Relaxed structures: Sc4ZnPb

In Sc4ZnPb, every Zn atom was replaced by Li, Ag, Cd or Hg. Each began in the structure of Sc4ZnPb, and the atoms and the lattice relaxed within its symmetry.

Sc4HgPb (P-6m2), held on the lattice of Sc4ZnPb, relaxed in PBEsol (VASP):
{"group": "P-6m2", "cell": {"a": 4.927, "c": 6.125}, "sites": [["Hg", "1b", 0, 0, 0.5], ["Pb", "1e", "2/3", "1/3", 0], ["Sc", "1a", 0, 0, 0], ["Sc", "1f", "2/3", "1/3", 0.5], ["Sc", "2h", "1/3", "2/3", 0.2512]]}
